Tetragonal CeTi2Ge2Sb from first principles

The starting structure is that of CeTiGe (P4/nmm), with half of the Ce replaced by Sb in one ordered arrangement.

The geometry is from PBE (GPAW, 550 eV cutoff) under symmetry constraints. Single-point runs followed with r2SCAN (VASP). Values from the machine-learned potential MACE-MPA-0 follow a separate relaxation.

Computing times, on virtual CPUs of a shared server
Method | k-points | One run
PBE (GPAW) | 10×10×5 | 3.3 min on 8 CPUs
r2SCAN (VASP) | 10×10×5 | not given
MACE-MPA-0 | n/a | under 1 s on 1 CPU
One run is the wall time to compute the 6-atom cell from scratch, at fixed geometry with those k-points, plus any analysis of its bands, orbitals and charges, which differs between methods.

A machine-learned potential finds that this structure, once disturbed, distorts and gains at least 95 meV per atom. The density of states is a broadened average over interpolated bands, and can be 20% or more from the value at the Fermi level itself. The spins were started parallel, and another order may lie lower.

The crystal is tetragonal (P4mm). Its primitive cell in extended XYZ format, in Å:
6
Lattice="4.0665 0 0 0 4.0665 0 0 0 7.8705" pbc="T T T"
Ti 2.033 0 0.079
Ti 0 2.033 0.079
Ge 2.033 2.033 1.988
Ge 0 0 6.189
Sb 0 0 2.352
Ce 2.033 2.033 5.054

At 0 K, MACE-MPA-0 finds it unstable against strain.

Method | Formation energy (eV/atom) | Spin moment per atom (μB) | Volume per atom (Å³) | Density of states at E_F (states/eV per atom)
PBE | −0.433 | 0.16 | 21.69 | 1.99
MACE-MPA-0 | −0.439 | n/a | 21.38 | n/a
r2SCAN | n/a | 0.47 | n/a | 1.08

It has no band gap in PBE, and the states at the Fermi level are mainly Ce f and Ti d. In VASP, PBE gives a density of states at E_F of 1.80 states/eV per atom. Local-orbital PBE in the program CP2K has no result, as it didn't converge within the allowed steps.